Relaxed structures: Ca3Mg2Ag

One point defect at a time was put into Ca3Mg2Ag: Mg-on-Ca antisite (next to 3 Ag, 6 Ca and 5 Mg); H interstitial. The perfect cell has 36 atoms. Its lattice was held, and the atoms relaxed.

Ca3Mg2Ag (C2/m), relaxed in r2SCAN+rVV10:
{"group": "C2/m", "cell": {"a": 5.427, "b": 16.24, "c": 7.809, "beta": 90.0}, "sites": [["Ag", "4h", 0, 0.1556, 0.5], ["Ca", "4i", 0.0001, 0, 0.7401], ["Ca", "8j", 0.0002, 0.3275, 0.7304], ["Mg", "2b", 0, 0.5, 0], ["Mg", "2d", 0, 0.5, 0.5], ["Mg", "4g", 0, 0.1655, 0]]}

A neutral Mg-on-Ca antisite (next to 3 Ag, 6 Ca and 5 Mg) in Ca3Mg2Ag (C2/m), 36-atom cell, relaxed in r2SCAN:
36
Lattice="-5.4489 0 7.845 8.1733 -8.153 0 8.1733 8.153 0" pbc="T T T"
Mg 8.065 -5.451 0.032
Mg 8.123 0.009 0.018
Mg 13.634 0.129 0.035
Mg 5.543 2.616 0.025
Mg 5.229 -2.72 0.064
Mg 2.743 -0.293 0.078
Mg 10.917 2.954 0.079
Mg 8.464 5.434 0.062
Ca 0.011 0.018 2.016
Ca 10.874 0.041 2.01
Ca 5.462 5.373 1.959
Ca 8.161 -2.813 2.144
Ca 5.449 -0.06 2.069
Ca 2.729 2.78 2.054
Ca 8.233 2.842 2.127
Ca 5.387 -5.241 2.227
Mg 2.749 -2.846 2.267
Ag 0.135 -2.529 3.769
Ag 10.894 -2.531 3.838
Mg 13.609 0.036 3.828
Ag 5.479 2.536 3.787
Mg 2.723 -0.145 3.851
Mg 8.168 0.007 3.941
Ag -0.037 2.537 3.932
Ag 5.37 -2.509 4.027
Ag 10.894 2.568 3.953
Ca 5.482 5.316 5.499
Ca 2.734 2.784 5.663
Ca 8.147 2.823 5.716
Ca 2.672 -2.833 5.753
Ca 8.192 -2.799 5.801
Ca -0.024 -0.042 5.779
Ca 10.916 -0.015 5.801
Ca 5.457 -5.417 5.87
Ca 5.438 0.101 5.865
Mg 5.384 -2.66 7.814

A neutral Mg-on-Ca antisite (next to 3 Ag, 6 Ca and 5 Mg) in Ca3Mg2Ag (C2/m), 36-atom cell, relaxed in PBEsol:
36
Lattice="-5.3721 0 7.7464 8.0579 -8.0612 -0.0001 8.0579 8.0612 -0.0001" pbc="T T T"
Mg 7.962 -5.391 0.025
Mg 8.013 0.012 0.013
Mg 13.44 0.116 0.025
Mg 5.455 2.594 0.022
Mg 5.173 -2.686 0.06
Mg 2.702 -0.259 0.066
Mg 10.761 2.89 0.066
Mg 8.32 5.376 0.058
Ca 5.373 -0.052 2.044
Ca 0.008 0.019 1.995
Ca 10.723 0.041 1.99
Ca 2.686 2.755 2.037
Ca 5.388 5.308 1.953
Ca 8.039 -2.783 2.121
Ca 8.112 2.805 2.101
Ca 5.32 -5.195 2.189
Mg 2.714 -2.845 2.271
Ag 0.12 -2.512 3.732
Ag 5.398 2.519 3.748
Ag 10.742 -2.511 3.792
Mg 2.684 -0.13 3.813
Mg 13.418 0.032 3.791
Mg 8.054 0.005 3.891
Ag -0.033 2.52 3.882
Ag 10.744 2.552 3.903
Ag 5.295 -2.496 3.966
Ca 5.402 5.257 5.442
Ca 2.697 2.76 5.588
Ca 8.035 2.797 5.632
Ca 2.635 -2.797 5.685
Ca 8.077 -2.771 5.717
Ca -0.022 -0.037 5.704
Ca 10.762 -0.015 5.724
Ca 5.376 -5.337 5.769
Ca 5.361 0.092 5.779
Mg 5.315 -2.631 7.724

A neutral Mg-on-Ca antisite (next to 3 Ag, 6 Ca and 5 Mg) in Ca3Mg2Ag (C2/m), 36-atom cell, relaxed in r2SCAN+rVV10:
36
Lattice="-5.4269 0 7.8086 8.1404 -8.1198 0 8.1404 8.1198 0" pbc="T T T"
Mg 8.033 -5.429 0.031
Mg 8.09 0.006 0.017
Mg 13.578 0.128 0.033
Mg 5.516 2.603 0.025
Mg 5.216 -2.709 0.062
Mg 2.732 -0.283 0.075
Mg 10.876 2.934 0.08
Mg 8.423 5.414 0.061
Ca 0.011 0.017 2.009
Ca 10.83 0.04 2.004
Ca 2.716 2.772 2.047
Ca 5.44 5.348 1.954
Ca 8.129 -2.805 2.138
Ca 5.426 -0.062 2.063
Ca 8.197 2.829 2.114
Ca 5.369 -5.219 2.218
Mg 2.739 -2.835 2.258
Ag 0.129 -2.527 3.753
Ag 10.852 -2.526 3.823
Mg 2.712 -0.14 3.836
Mg 13.554 0.034 3.812
Ag 5.456 2.53 3.768
Mg 8.133 0.005 3.923
Ag -0.034 2.532 3.915
Ag 10.85 2.568 3.928
Ag 5.354 -2.507 4.012
Ca 5.459 5.293 5.476
Ca 2.723 2.775 5.636
Ca 2.662 -2.822 5.725
Ca -0.024 -0.042 5.749
Ca 8.115 2.815 5.682
Ca 5.434 -5.391 5.837
Ca 8.161 -2.79 5.774
Ca 10.871 -0.012 5.77
Ca 5.416 0.102 5.836
Mg 5.363 -2.648 7.777

A neutral H interstitial in Ca3Mg2Ag (C2/m), 36-atom cell, relaxed in r2SCAN:
37
Lattice="-5.4489 0 7.845 8.1733 -8.153 0 8.1733 8.153 0" pbc="T T T"
Mg 5.51 -2.662 0.009
Mg 2.886 0.101 0.015
Mg 5.464 2.685 0.013
Mg 8.039 5.324 -0.001
Ca 0.073 -0.069 1.923
Ca 2.711 -2.812 2.017
Ca 5.452 -5.372 2.063
Ca 8.199 -2.813 2.118
Ca 5.55 0 2.071
Ca 10.943 -0.046 2.081
Ca 2.737 2.818 2.127
Ca 8.199 2.771 2.169
Ca 5.431 5.304 2.198
Mg 2.783 -0.025 3.838
Ag -0.005 2.475 3.849
Ag 5.429 -2.57 3.863
Ag 0 -2.547 3.884
Mg -2.631 -0.008 3.926
Ag 10.889 -2.551 4.013
Mg 8.288 -0.018 4.007
Ag 5.46 2.527 3.965
Ag 10.899 2.475 3.962
Ca 5.466 -5.347 5.692
Ca 8.15 -2.865 5.694
Ca 2.739 -2.829 5.671
Ca 2.735 2.763 5.702
Ca 0.08 -0.016 5.76
Ca 5.47 -0.046 5.785
Ca 8.175 2.798 5.789
Ca 5.436 5.369 5.843
Ca 11.011 -0.059 5.917
Mg 2.783 -5.429 7.841
Mg 5.454 -2.716 7.84
Mg 8.177 -0.102 7.831
Mg 2.788 -0.032 7.842
Mg 5.402 2.625 7.836
H 4.028 6.846 7.827

A neutral H interstitial in Ca3Mg2Ag (C2/m), 36-atom cell, relaxed in PBEsol:
37
Lattice="-5.3721 0 7.7464 8.0579 -8.0612 -0.0001 8.0579 8.0612 -0.0001" pbc="T T T"
Mg 8.119 -5.371 0.001
Mg 5.431 -2.621 0.012
Mg 2.868 0.12 0.017
Mg 5.382 2.661 0.013
Ca 0.082 -0.075 1.896
Ca 5.367 -5.306 2.033
Ca 2.657 -2.777 1.98
Ca 8.082 -2.782 2.095
Ca 5.486 0.009 2.053
Ca 10.794 -0.047 2.054
Ca 2.698 2.793 2.114
Ca 8.079 2.742 2.153
Ca 5.347 5.239 2.188
Ag 5.342 -2.55 3.8
Ag -0.01 -2.53 3.846
Mg 2.753 -0.028 3.789
Ag -0.012 2.456 3.79
Mg -2.582 -0.005 3.871
Ag 5.381 2.513 3.93
Ag 10.741 2.457 3.908
Ag 10.727 -2.532 3.964
Mg 8.187 -0.016 3.964
Ca 5.386 -5.281 5.605
Ca 2.698 -2.802 5.59
Ca 8.023 -2.84 5.605
Ca 2.688 2.731 5.623
Ca 5.399 -0.051 5.709
Ca 0.088 -0.012 5.683
Ca 8.058 2.774 5.718
Ca 10.869 -0.059 5.844
Ca 5.349 5.315 5.78
Mg 5.378 -2.692 7.742
Mg 8.07 -0.108 7.731
Mg 2.753 -0.031 7.741
Mg 5.315 2.591 7.732
Mg 2.525 5.251 7.741
H 3.995 6.748 7.735

A neutral H interstitial in Ca3Mg2Ag (C2/m), 36-atom cell, relaxed in r2SCAN+rVV10:
37
Lattice="-5.4269 0 7.8086 8.1404 -8.1198 0 8.1404 8.1198 0" pbc="T T T"
Mg 5.488 -2.648 0.009
Mg 2.88 0.103 0.015
Mg 5.442 2.672 0.013
Mg 8.002 5.301 -0.001
Ca 0.074 -0.069 1.915
Ca 2.698 -2.803 2.008
Ca 5.429 -5.348 2.055
Ca 8.166 -2.804 2.112
Ca 5.531 0.001 2.065
Ca 10.899 -0.045 2.075
Ca 2.726 2.81 2.12
Ca 8.165 2.761 2.162
Ca 5.407 5.28 2.191
Ag 5.406 -2.566 3.844
Mg 2.773 -0.025 3.819
Ag -0.005 2.472 3.831
Ag -0.003 -2.545 3.866
Mg -2.619 -0.008 3.907
Ag 5.438 2.524 3.948
Ag 10.856 2.474 3.941
Ag 10.844 -2.547 3.994
Mg 8.256 -0.018 3.991
Ca 2.727 -2.819 5.64
Ca 5.443 -5.323 5.662
Ca 8.114 -2.857 5.665
Ca 0.081 -0.016 5.729
Ca 2.722 2.753 5.673
Ca 5.448 -0.046 5.755
Ca 8.142 2.79 5.759
Ca 5.413 5.346 5.815
Ca 10.969 -0.058 5.888
Mg 2.771 -5.408 7.805
Mg 5.431 -2.704 7.804
Mg 8.145 -0.099 7.795
Mg 2.777 -0.032 7.805
Mg 5.379 2.612 7.799
H 4.017 6.813 7.793
